Monoclinic LaHf2Zn3In6 from first principles

This crystal was derived from ScZnIn2 (P4/mmm) by replacing Sc by Hf, then replacing 33.3% of the Hf by La in an ordered pattern.

We optimised the atoms and lattice with plane-wave r2SCAN, keeping the symmetry. For comparison we relaxed it with the hybrid HSE06, PBEsol and the machine-learned potential PET-MAD-S 1.6.

Computing times, on virtual CPUs of a shared AMD EPYC server
Method | k-points | One run
r2SCAN | 6×6×4 | 2.2 min on 1 CPU
PBEsol | 6×6×4 | 88 s on 1 CPU
r2SCAN+D3(BJ)-ATM+SOC | 6×6×4 | 2.7 min on 4 CPUs
HSE06 | 6×6×4 | 2.3 min on 8 CPUs
PET-MAD-S 1.6 | n/a | under 1 s on 1 CPU
One run is the wall time to compute the 12-atom cell from scratch, at fixed geometry with those k-points, plus any analysis of its bands, orbitals and charges, which differs between methods.

HSE06 tends to make a metal's bands too wide and its moments too large, so a GGA is often nearer to measurement. The density of states is a broadened average over interpolated bands, and can be 20% or more from the value at the Fermi level itself.

Monoclinic, C2/m (No. 12), with a = 10.845 Å, b = 6.239 Å, c = 7.578 Å, β = 90.1°
La 2a (0, 0, 0)
Hf 4i (0.6630, 0, 0.316)
Zn 4i (0.1725, 0, 0.348), 2b (0, 1/2, 0)
In 4e (1/4, 1/4, 0), 8j (0.0893, 0.256, 0.654)

Property | r2SCAN | HSE06 | PBEsol | PET-MAD-S 1.6
Formation energy (eV/atom) | −0.262 | −0.271 | −0.234 | −0.279
Volume per atom (Å³) | 21.36 | 21.56 | 20.80 | 21.34
Bulk modulus (GPa) | n/a | n/a | 82 | 73
Density of states within 0.4 eV of E_F (states/eV per atom) | 0.33 | 0.29 | 0.36 | n/a
Shear modulus (GPa) | n/a | n/a | 46 | 38
Debye temperature from elasticity (K) | n/a | n/a | 271 | 247

It has no band gap in r2SCAN. It has none in HSE06 either.

At 0 K, r2SCAN finds no imaginary vibration at the zone centre.